Computed properties of RuBi4Cl2 (I4/m)

RuBi4Cl2 was modelled from RuBi4I2 (I4/m) by replacing I by Cl.

How was it computed?
HSE06+D3: hybrid DFT (VASP), gave the structure
r2SCAN+D3(BJ): meta-GGA DFT (VASP), relaxed for itself
rev-vdW-DF2: plane-wave DFT (Quantum ESPRESSO), relaxed for itself
BEEF-vdW: plane-wave DFT (VASP), at the HSE06+D3 geometry

Computing times, on virtual CPUs of a shared Intel Xeon server
Method | k-points | One run
HSE06+D3 (VASP) | 2×2×2 | not given
rev-vdW-DF2 (Quantum ESPRESSO) | 5×5×5 | 4.3 min on 16 CPUs
r2SCAN+D3(BJ) (VASP) | 5×5×5 | not given
BEEF-vdW (VASP) | 5×5×5 | not given
One run is the wall time to compute the 14-atom cell from scratch, at fixed geometry with those k-points, plus any analysis of its bands, orbitals and charges, which differs between methods. Semilocal runs correct the energies, forces and stresses of HSE06+D3 (VASP) for a coarse k-mesh, and a single run's time leaves them out.

A machine-learned potential finds that this structure, once disturbed, distorts and gains at least 7 meV per atom. Spin-orbit coupling is left out of the properties listed below, though the crystal holds Bi. HSE06+D3 (VASP): In tests on layered crystals, this functional mostly had a layer's own lattice within 1%, but put the layers 2 to 3% too far apart. BEEF-vdW is a GGA with nonlocal correlation for dispersion forces, fitted with surface chemistry in mind. BEEF-vdW typically makes a semiconductor's gap 0.9 eV too narrow. The HSE06+D3 k-mesh is coarse, which can put its gap about 0.1 eV off.

Where are the atoms?
Tetragonal, I4/m (No. 87), with a = 11.250 Å, c = 6.745 Å
Ru 4e (0, 0, 0.210)
Cl 8h (0.3360, 0.1022, 0)
Bi 8h (0.0975, 0.1859, 0), 8h (0.3178, 0.4524, 0)

What does the calculation predict?
Property | HSE06+D3 | r2SCAN+D3(BJ) | rev-vdW-DF2 | BEEF-vdW
Band gap (eV) | 1.27 | 0.69 | 0.40 | 0.67
Formation energy (eV/atom) | n/a | −0.449 | −0.426 | n/a
Volume per atom (Å³) | 30.49 | 29.58 | 29.54 | n/a
Harmonic-mean electron mass (m_e) | n/a | 0.880 | 0.826 | n/a

In HSE06+D3 the gap is nearly direct; the valence edge is mainly Ru d; the conduction edge is mainly Bi p and Ru d.